Crystal record: Hf2TiRuN4 (Pmmm)

The starting structure is that of HfTiN2 (P4/mmm), with half of the Ti replaced by Ru in one ordered arrangement.

How was it computed?
PBE: plane-wave DFT (VASP), gave the structure
PET-OMat-S: machine-learned potential, relaxed for itself
SCAN: meta-GGA DFT (VASP), relaxed for itself

Computing times, on virtual CPUs of a shared server
Method | k-points | Work | Runs | Total CPU time
PBE (VASP) | 12×9×6 | 4 cells of 8 atoms, relaxed, some with elastic constants | 46 | 5.9 h
SCAN (VASP) | 12×9×6 | 2 cells of 8 atoms, relaxed | 14 | 71 min
PET-OMat-S | n/a | 4 cells of 8 atoms, relaxed, some with phonons and elastic constants | 38 | under 20 s
This crystal was computed as one of a series. A total includes any relaxation, mostly from another method's geometry, and further runs for band edges, spin states, other properties or references, whose cells and meshes can differ.

A machine-learned potential finds that this structure, once disturbed, distorts and gains at least 35 meV per atom. The density of states is a broadened average over interpolated bands, and can be 20% or more from the value at the Fermi level itself. The k-mesh alone can make changes of about 3% in the density of states, so its trend here is hardly resolved.

Where are the atoms?
Orthorhombic, Pmmm (No. 47), with a = 3.162 Å, b = 4.445 Å, c = 6.171 Å
N 2r (0, 1/2, 0.261), 1b (1/2, 0, 0), 1d (1/2, 0, 1/2)
Ti 1h (1/2, 1/2, 1/2)
Ru 1f (1/2, 1/2, 0)
Hf 2q (0, 0, 0.244)

What does the calculation predict?
Property | PBE | PET-OMat-S | SCAN
Formation energy (eV/atom) | −1.168 | −1.213 | −1.377
Volume per atom (Å³) | 10.84 | 10.81 | 10.61
Bulk modulus (GPa) | 272 | 251 | n/a
Density of states at E_F (states/eV per atom) | 0.48 | n/a | 0.46
Shear modulus (GPa) | 102 | 111 | n/a
Debye temperature from elasticity (K) | 465 | 482 | n/a

It has no band gap in PBE, and the states at the Fermi level are mainly Ti d and Ru d. Local-orbital LDA in the program SIESTA disagrees on the formation energy, giving −1.788 eV/atom.

What is known of its stability?
At 0 K, PET-OMat-S finds it unstable, with imaginary vibration at the zone centre (down to 177i cm⁻¹).